Computed properties of W2Co3PtNi2 (Pmm2)

This crystal was derived from Fe2Co3PtNi2 (Pmm2; itself made from Ni3Fe by substitution) by replacing Fe by W.

How was it computed?
We optimised the atoms and lattice with plane-wave r2SCAN in our DFT code, keeping the symmetry. For comparison we relaxed it with the hybrid HSE06 (our DFT code) and PBEsol (our DFT code).

Computing times, on virtual CPUs of a shared AMD EPYC server
Method | k-points | One run
r2SCAN (our DFT code) | 10×7×7 | 96 s on 1 CPU
PBEsol (our DFT code) | 10×7×7 | 79 s on 1 CPU
OFR2 (VASP) | 10×7×7 | not given
r2SCAN+rVV10 (our DFT code) | 10×7×7 | 85 s on 1 CPU
HSE06 (our DFT code) | 8×6×6 | 97 s on 6 CPUs
HSE12s (our DFT code) | 8×6×6 | 1.9 min on 6 CPUs
PBEsol+DMFT (w2dynamics) | 10×6×6 | not given
One run is the wall time to compute the 8-atom cell from scratch, at fixed geometry with those k-points, plus any analysis of its bands, orbitals and charges, which differs between methods. DMFT's k-points and times are for primitive cells, which can have fewer atoms, and one run covers its bands and all the iterations of its loop.

The properties listed below are for a state with no moment on Co or Ni. HSE06 tends to make a metal's bands too wide and its moments too large, so a GGA is often nearer to measurement. The density of states is a broadened average over interpolated bands, and can be 20% or more from the value at the Fermi level itself.

Where are the atoms?
The crystal is orthorhombic (Pmm2). Its primitive cell in POSCAR format:
W2Co3PtNi2
1.0
3.5025 0 0
0 5.2709 0
0 0 5.2511
W Co Ni Pt
2 3 2 1
Direct
0 0 0.0111
0 0.5 0.4899
0.5 0.765 0.2659
0 0 0.5002
0.5 0.235 0.2659
0.5 0.7653 0.7371
0.5 0.2347 0.7371
0 0.5 0.9928

What is known of its stability?
At 0 K, PBEsol finds no imaginary vibration at the zone centre. In r2SCAN it is unstable against its elements.

What does the calculation predict?
Property | Method and value
Formation energy (eV/atom) | r2SCAN gives 0.103, HSE06 gives 0.364, PBEsol gives −0.053
Volume per atom (Å³) | r2SCAN gives 12.12, HSE06 gives 11.97, PBEsol gives 12.01
Bulk modulus (GPa) | r2SCAN gives 289, PBEsol gives 293
Density of states at E_F (states/eV per atom) | r2SCAN gives 0.73, HSE06 gives 0.44, PBEsol gives 0.79
Shear modulus (GPa) | r2SCAN gives 116, PBEsol gives 119
Debye temperature from elasticity (K) | r2SCAN gives 409, PBEsol gives 412

It has no band gap in r2SCAN, and the states at the Fermi level are mainly W d and Co d. It has none in HSE06 or HSE12s either. The force field EAM has no result, as it relaxes the crystal to another structure. Dynamical mean-field theory (PBEsol+DMFT in w2dynamics; U = 7.3 eV and J = 0.88 eV on Co d; U = 8.5 eV and J = 0.93 eV on Ni d) describes the paramagnet at 600 K. Such results depend on U and J. The paramagnet is a Fermi liquid. It has a mass enhancement of 1.2 and no large unscreened d moment.